Crystal record: RbHg2Sb (Fm-3m)

This crystal was modelled from RbNa2Sb (Fm-3m) by replacing Na by Hg.

How was it computed?
Quantum ESPRESSO relaxed the cell in PBE, with GBRV 1.5 ultrasoft PBE pseudopotentials, cutoffs of 45 Ry for the orbitals and 360 Ry for the density, and Gaussian smearing of 0.1 eV. A copy was also relaxed with the machine-learned potential MACE-MPA-0 and PBE+D3(BJ) (VASP).

Computing times, on virtual CPUs of a shared server
Method | k-points | One run
PBE (Quantum ESPRESSO) | 8×8×8 | 1.9 min on 1 CPU
PBE+D3(BJ) (VASP) | 8×8×8 | not given
r2SCAN (GPAW) | 8×8×8 | not given
HSE06 (VASP) | 4×4×4 | not given
MACE-MPA-0 | n/a | under 1 s on 1 CPU
One run is the wall time to compute the 4-atom cell from scratch, at fixed geometry with those k-points, plus any analysis of its bands, orbitals and charges, which differs between methods.

A machine-learned potential finds that this structure, once disturbed, distorts and gains at least 52 meV per atom. The density of states is a broadened average over interpolated bands, and can be 20% or more from the value at the Fermi level itself. The Fermi velocity is from interpolated bands, which at times puts it 10 to 20% too low.

Where are the atoms?
The crystal is cubic, Fm-3m (No. 225), with a = 7.920 Å. Its sites are Hg 8c (1/4, 1/4, 1/4); Rb 4b (0, 0, 1/2); Sb 4a (0, 0, 0).

What does the calculation predict?
Property | PBE | MACE-MPA-0 | PBE+D3(BJ)
Formation energy (eV/atom) | −0.135 | −0.101 | −0.158
Volume per atom (Å³) | 31.04 | 31.90 | 29.08
Bulk modulus (GPa) | 24 | n/a | 30
Density of states at E_F (states/eV per atom) | 0.29 | n/a | 0.26
Shear modulus (GPa) | 3 | n/a | 9
Debye temperature from elasticity (K) | 66 | n/a | 109
Highest phonon at Γ (cm⁻¹) | 99 | 99 | 111
Mean Fermi velocity (10⁵ m/s) | 5.5 | n/a | 6.0

It has no band gap in PBE. With 10×10×10 k-points in place of 8×8×8, PBE gives a density of states at E_F of 0.32 states/eV per atom. Local-orbital LDA in the program SIESTA disagrees on the volume per atom, giving 26.11 Å³.

What is known of its stability?
At 0 K, PBE finds no imaginary vibration at the zone centre, though PBE in the program VASP finds almost no stiffness against one strain.